Relaxed structures: Li2TaNbO6

In Li2TaNbO6, a fraction x of the Li atoms was replaced by Na. Every composition used one cell of 10 atoms with 2 of these sites, and the atoms and the lattice relaxed.

Li2TaNbO6 (R3), relaxed in revPBE (SIESTA):
{"group": "R3", "cell": {"a": 5.249, "c": 14.04}, "sites": [["Li", "3a", 0, 0, 0.2814], ["Li", "3a", 0, 0, 0.7775], ["Nb", "3a", 0, 0, 0.4993], ["O", "9b", 0.0522, 0.3416, 0.0642], ["O", "9b", 0.0537, 0.7119, 0.5647], ["Ta", "3a", 0, 0, 0.9988]]}

NaLiTaNbO6 (R3), relaxed in revPBE (SIESTA):
{"group": "R3", "cell": {"a": 5.446, "c": 14.017}, "sites": [["Li", "3a", 0, 0, 0.7833], ["Na", "3a", 0, 0, 0.2595], ["Nb", "3a", 0, 0, 0.4982], ["O", "9b", 0.069, 0.3345, 0.0681], ["O", "9b", 0.0996, 0.7578, 0.5657], ["Ta", "3a", 0, 0, 0.0012]]}

Na2TaNbO6 (R3), relaxed in revPBE (SIESTA):
{"group": "R3", "cell": {"a": 5.598, "c": 13.906}, "sites": [["Na", "3a", 0, 0, 0.2447], ["Na", "3a", 0, 0, 0.7439], ["Nb", "3a", 0, 0, 0.4989], ["O", "9b", 0.0013, 0.446, 0.2617], ["O", "9b", 0.0017, 0.5544, 0.7615], ["Ta", "3a", 0, 0, 0.9991]]}
